Relaxed structures: RuPtP

In RuPtP, every Pt atom was replaced by Cu, Rh, Ag or Au. Each began in the structure of RuPtP, and the atoms and the lattice relaxed within its symmetry.

RuPtP (F-43m), relaxed in PBEsol (GPAW):
{"group": "F-43m", "cell": {"a": 5.556}, "sites": [["P", "4c", 0.25, 0.25, 0.25], ["Pt", "4b", 0, 0, 0.5], ["Ru", "4a", 0, 0, 0]]}

RuPtP (F-43m), relaxed in LDA (Quantum ESPRESSO):
{"group": "F-43m", "cell": {"a": 5.517}, "sites": [["P", "4c", 0.25, 0.25, 0.25], ["Pt", "4b", 0, 0, 0.5], ["Ru", "4a", 0, 0, 0]]}

RuPtP (F-43m), relaxed in MS1 (VASP):
{"group": "F-43m", "cell": {"a": 5.544}, "sites": [["P", "4c", 0.25, 0.25, 0.25], ["Pt", "4b", 0, 0, 0.5], ["Ru", "4a", 0, 0, 0]]}

RuCuP (F-43m), relaxed in PBEsol (GPAW):
{"group": "F-43m", "cell": {"a": 5.426}, "sites": [["Cu", "4b", 0, 0, 0.5], ["P", "4d", 0.25, 0.25, 0.75], ["Ru", "4a", 0, 0, 0]]}

RuCuP (F-43m), relaxed in LDA (Quantum ESPRESSO):
{"group": "F-43m", "cell": {"a": 5.375}, "sites": [["Cu", "4b", 0, 0, 0.5], ["P", "4c", 0.25, 0.25, 0.25], ["Ru", "4a", 0, 0, 0]]}

RuCuP (F-43m), relaxed in MS1 (VASP):
{"group": "F-43m", "cell": {"a": 5.424}, "sites": [["Cu", "4b", 0, 0, 0.5], ["P", "4d", 0.25, 0.25, 0.75], ["Ru", "4a", 0, 0, 0]]}

RuRhP (F-43m), relaxed in PBEsol (GPAW):
{"group": "F-43m", "cell": {"a": 5.5}, "sites": [["P", "4d", 0.25, 0.25, 0.75], ["Rh", "4b", 0, 0, 0.5], ["Ru", "4a", 0, 0, 0]]}

RuRhP (F-43m), relaxed in LDA (Quantum ESPRESSO):
{"group": "F-43m", "cell": {"a": 5.456}, "sites": [["P", "4d", 0.25, 0.25, 0.75], ["Rh", "4b", 0, 0, 0.5], ["Ru", "4a", 0, 0, 0]]}

RuRhP (F-43m), relaxed in MS1 (VASP):
{"group": "F-43m", "cell": {"a": 5.498}, "sites": [["P", "4c", 0.25, 0.25, 0.25], ["Rh", "4b", 0, 0, 0.5], ["Ru", "4a", 0, 0, 0]]}

RuAgP (F-43m), relaxed in PBEsol (GPAW):
{"group": "F-43m", "cell": {"a": 5.66}, "sites": [["Ag", "4b", 0, 0, 0.5], ["P", "4c", 0.25, 0.25, 0.25], ["Ru", "4a", 0, 0, 0]]}

RuAgP (F-43m), relaxed in LDA (Quantum ESPRESSO):
{"group": "F-43m", "cell": {"a": 5.614}, "sites": [["Ag", "4b", 0, 0, 0.5], ["P", "4c", 0.25, 0.25, 0.25], ["Ru", "4a", 0, 0, 0]]}

RuAgP (F-43m), relaxed in MS1 (VASP):
{"group": "F-43m", "cell": {"a": 5.67}, "sites": [["Ag", "4b", 0, 0, 0.5], ["P", "4c", 0.25, 0.25, 0.25], ["Ru", "4a", 0, 0, 0]]}

RuAuP (F-43m), relaxed in PBEsol (GPAW):
{"group": "F-43m", "cell": {"a": 5.685}, "sites": [["Au", "4b", 0, 0, 0.5], ["P", "4d", 0.25, 0.25, 0.75], ["Ru", "4a", 0, 0, 0]]}

RuAuP (F-43m), relaxed in LDA (Quantum ESPRESSO):
{"group": "F-43m", "cell": {"a": 5.63}, "sites": [["Au", "4b", 0, 0, 0.5], ["P", "4d", 0.25, 0.25, 0.75], ["Ru", "4a", 0, 0, 0]]}

RuAuP (F-43m), relaxed in MS1 (VASP):
{"group": "F-43m", "cell": {"a": 5.661}, "sites": [["Au", "4b", 0, 0, 0.5], ["P", "4d", 0.25, 0.25, 0.75], ["Ru", "4a", 0, 0, 0]]}

RuCuP (F-43m), held on the lattice of RuPtP, relaxed in r2SCAN (VASP):
{"group": "F-43m", "cell": {"a": 5.573}, "sites": [["Cu", "4b", 0, 0, 0.5], ["P", "4d", 0.25, 0.25, 0.75], ["Ru", "4a", 0, 0, 0]]}

RuCuP (F-43m), held on the lattice of RuPtP, relaxed in PBEsol (GPAW):
{"group": "F-43m", "cell": {"a": 5.556}, "sites": [["Cu", "4b", 0, 0, 0.5], ["P", "4c", 0.25, 0.25, 0.25], ["Ru", "4a", 0, 0, 0]]}

RuCuP (F-43m), held on the lattice of RuPtP, relaxed in LDA (Quantum ESPRESSO):
{"group": "F-43m", "cell": {"a": 5.517}, "sites": [["Cu", "4b", 0, 0, 0.5], ["P", "4c", 0.25, 0.25, 0.25], ["Ru", "4a", 0, 0, 0]]}

RuCuP (F-43m), held on the lattice of RuPtP, relaxed in MS1 (VASP):
{"group": "F-43m", "cell": {"a": 5.544}, "sites": [["Cu", "4b", 0, 0, 0.5], ["P", "4d", 0.25, 0.25, 0.75], ["Ru", "4a", 0, 0, 0]]}
